Relaxed structures: GeSi14C

One point defect at a time was put into GeSi14C: Si vacancy (site 2 of 14); Si vacancy (site 3 of 14); Si vacancy (site 6 of 14). The perfect cell has 48 atoms. Its lattice was held, and the atoms relaxed.

A neutral Si vacancy (site 2 of 14) in GeSi14C (P3m1), 48-atom cell, relaxed in PBEsol (GPAW):
47
Lattice="-5.6313 -3.2512 0 0 6.5025 0 0 0 -24.9364" pbc="T T T"
Si -3.942 -2.228 -24.385
Si -0.144 4.198 -24.385
Si -2.157 0.919 -24.151
Si -4.012 -1.878 -22.053
Si -5.507 0.711 -22.053
Si -2.288 0.843 -21.643
Si -2.04 3.263 -21.314
Si -0.068 6.351 -21.314
Si -3.411 0.195 -19.365
Si -5.421 -3.129 -18.993
Si -1.664 3.368 -18.993
Si -3.528 -1.946 -18.291
Si -5.323 1.165 -18.291
Si -1.687 1.191 -18.146
Si -3.628 -2.06 -15.893
Si -5.472 1.135 -15.893
Si -1.759 1.149 -15.8
Si -5.493 3.309 -14.979
Si -1.756 3.338 -14.979
Si -3.641 0.063 -14.921
C -3.666 0.048 -12.988
C -5.508 3.276 -13.027
C -1.792 3.341 -13.027
Si -5.542 1.143 -12.456
Si -1.813 1.118 -12.455
Si -3.656 4.378 -12.456
Si -5.598 1.099 -10.069
Si -1.847 1.099 -10.06
Si -3.722 4.352 -10.069
Si -3.732 0.01 -9.204
Si -5.601 3.262 -9.218
Si -1.85 3.268 -9.218
Si -3.801 -0.03 -6.809
Si -1.916 3.235 -6.836
Si -0.031 6.473 -6.836
Si -1.911 1.061 -6.006
Si -3.798 4.295 -5.961
Si -0.054 4.312 -5.961
Ge -1.962 1.032 -3.593
Ge -3.868 4.238 -3.524
Ge -0.138 4.28 -3.524
Si -3.849 -0.057 -2.711
Si -0.144 -0.059 -2.571
Si -1.998 3.152 -2.571
Si -3.907 -0.091 -0.371
Si -0.236 -0.084 -0.171
Si -2.065 3.084 -0.171

A neutral Si vacancy (site 3 of 14) in GeSi14C (P3m1), 48-atom cell, relaxed in PBEsol (GPAW):
47
Lattice="-5.6313 -3.2512 0 0 6.5025 0 0 0 -24.9364" pbc="T T T"
Si -1.673 0.958 -24.396
Si -3.543 4.221 -24.396
Si -5.287 0.885 -23.999
Si -3.916 -2.179 -22.073
Si -1.948 1.23 -22.073
Si -4.16 0.234 -21.729
Si -1.761 3.612 -21.334
Si -0.254 6.222 -21.334
Si -4.029 0.158 -19.22
Si -0.188 0.063 -19.001
Si -2.026 3.383 -19.001
Si -3.942 -2.008 -18.263
Si -2.109 1.166 -18.263
Si -0.158 4.426 -18.087
Si -3.871 -2.082 -15.859
Si -2.009 1.142 -15.859
Si -0.099 4.392 -15.747
Si -3.843 0.051 -14.895
Si -0.106 0.08 -14.932
Si -1.999 3.303 -14.932
C -3.8 0.026 -12.959
C -0.061 0.075 -12.983
C -1.972 3.267 -12.983
Si -3.815 -2.137 -12.418
Si -1.934 1.121 -12.418
Si -0.04 4.358 -12.416
Si -3.758 -2.164 -10.032
Si -1.882 1.085 -10.032
Si 0 4.335 -10.018
Si -5.629 -3.247 -9.179
Si -3.745 -0.005 -9.164
Si -1.88 3.247 -9.179
Si -3.672 -0.047 -6.771
Si -5.562 3.225 -6.796
Si -1.82 3.205 -6.796
Si -5.564 1.045 -5.984
Si -1.793 1.047 -5.914
Si -3.681 4.281 -5.914
Ge -5.509 1.013 -3.579
Ge -1.716 1.022 -3.472
Ge -3.62 4.227 -3.472
Si -3.633 -0.07 -2.654
Si -5.495 3.118 -2.539
Si -1.694 3.2 -2.539
Si -3.575 -0.104 -0.308
Si -5.407 3.019 -0.142
Si -1.564 3.173 -0.142

A neutral Si vacancy (site 6 of 14) in GeSi14C (P3m1), 48-atom cell, relaxed in PBEsol (GPAW):
{"group": "P31m", "cell": {"a": 6.502, "c": 24.936}, "sites": [["C", "1a", 0, 0, 0.5092], ["C", "2b", "1/3", "2/3", 0.5203], ["Ge", "3c", 0, 0.6668, 0.1456], ["Si", "1a", 0, 0, 0.0138], ["Si", "1a", 0, 0, 0.1087], ["Si", "1a", 0, 0, 0.2758], ["Si", "1a", 0, 0, 0.3705], ["Si", "1a", 0, 0, 0.7603], ["Si", "1a", 0, 0, 0.8543], ["Si", "2b", "1/3", "2/3", 0.0146], ["Si", "2b", "1/3", "2/3", 0.1091], ["Si", "2b", "1/3", "2/3", 0.276], ["Si", "2b", "1/3", "2/3", 0.3711], ["Si", "2b", "1/3", "2/3", 0.5969], ["Si", "2b", "1/3", "2/3", 0.7548], ["Si", "2b", "1/3", "2/3", 0.8504], ["Si", "3c", 0, 0.6637, 0.8855], ["Si", "3c", 0, 0.6654, 0.9805], ["Si", "3c", 0, 0.6667, 0.2422], ["Si", "3c", 0, 0.6676, 0.4045], ["Si", "3c", 0, 0.673, 0.7222], ["Si", "3c", 0, 0.6803, 0.5001], ["Si", "3c", 0, 0.7177, 0.628]]}
